Relaxed structures: Al3N2P

One point defect at a time was put into Al3N2P: N vacancy; P vacancy; Li interstitial. The perfect cell has 30 atoms. Its lattice was held, and the atoms relaxed.

A neutral N vacancy in Al3N2P (Imm2), 30-atom cell, spin-polarized, relaxed in PBE (VASP):
29
Lattice="-5.0153 5.0724 -2.3582 5.0153 5.0724 2.3582 6.687 0 -4.7164" pbc="T T T"
P 1.685 5.11 -5.896
Al -0.02 5.092 -4.358
Al 3.357 5.054 -4.322
Al 6.671 5.088 -4.325
N 6.688 6.888 -3.571
N 0.013 3.336 -3.549
N 3.32 3.283 -3.537
N 6.578 3.313 -3.547
N -0.042 6.835 -3.496
N 3.313 6.812 -3.509
Al 8.218 3.014 -2.581
Al 5.012 7.05 -2.554
Al 1.664 3.131 -2.526
Al 4.962 3.129 -2.497
Al -1.626 3.16 -2.522
Al 1.659 6.954 -2.474
Al 8.368 7.013 -2.544
P 8.412 5.007 -1.325
P 5.009 5.096 -1.252
N 1.656 1.721 -1.238
P -1.664 5.106 -1.193
N 1.758 8.392 -1.207
P 1.723 5.003 -1.103
Al 0.005 1.949 -0.176
Al 0.127 8.294 -0.178
Al 3.248 1.979 -0.106
Al 6.713 5.05 0.276
Al 3.45 5.058 0.469
N 3.361 6.873 1.174

A neutral P vacancy in Al3N2P (Imm2), 30-atom cell, spin-polarized, relaxed in PBE (VASP):
29
Lattice="-5.0153 5.0724 -2.3582 5.0153 5.0724 2.3582 6.687 0 -4.7164" pbc="T T T"
P 1.613 5.072 -5.886
Al 3.379 5.072 -4.383
Al 6.782 5.072 -4.402
Al -0.106 5.072 -4.347
N -0.005 3.214 -3.553
N 3.365 3.316 -3.55
N 3.365 6.829 -3.55
N -0.005 6.931 -3.553
N 6.703 3.337 -3.538
N 6.703 6.808 -3.538
Al 5.031 3.209 -2.565
Al 5.031 6.935 -2.565
Al 1.684 3.141 -2.523
Al 8.369 3.171 -2.511
Al 1.684 7.004 -2.523
Al 8.369 6.974 -2.511
P -1.598 5.072 -1.258
N 1.648 1.792 -1.173
P 1.906 5.072 -1.194
N 1.648 8.353 -1.173
P 8.121 5.072 -1.134
Al -0.013 1.935 -0.159
Al 3.314 1.963 -0.174
Al -0.013 8.21 -0.159
Al 3.314 8.182 -0.174
Al 3.673 5.072 0.382
Al 6.339 5.072 0.401
N 3.331 3.302 1.194
N 3.331 6.842 1.194

A neutral Li interstitial in Al3N2P (Imm2), 30-atom cell, spin-polarized, relaxed in PBE (VASP):
31
Lattice="-5.0153 5.0724 -2.3582 5.0153 5.0724 2.3582 6.687 0 -4.7164" pbc="T T T"
P 1.716 5.135 -6.001
Al -0.053 5.135 -4.635
Al 3.244 5.135 -4.251
Al 6.63 5.135 -4.325
N 3.302 3.35 -3.526
N 6.624 3.357 -3.542
N -0.054 3.461 -3.543
N -0.054 6.808 -3.543
N 3.302 6.92 -3.526
N 6.624 6.913 -3.542
Al 1.657 3.193 -2.53
Al 4.97 3.181 -2.507
Al 8.301 3.18 -2.545
Al 1.657 7.077 -2.53
Al 4.97 7.089 -2.507
Al 8.301 7.09 -2.545
Li -0.05 5.135 -2.341
P 8.216 5.135 -1.291
N 1.612 1.838 -1.201
P 4.947 5.135 -1.205
N 1.612 8.431 -1.201
P -1.828 5.135 -1.149
P 1.723 5.135 -1.14
Al -0.055 2.02 -0.186
Al 3.246 2.007 -0.176
Al -0.055 8.25 -0.186
Al 3.246 8.263 -0.176
Al 6.616 5.135 0.373
Al 3.352 5.135 0.459
N 3.293 3.348 1.18
N 3.293 6.922 1.18
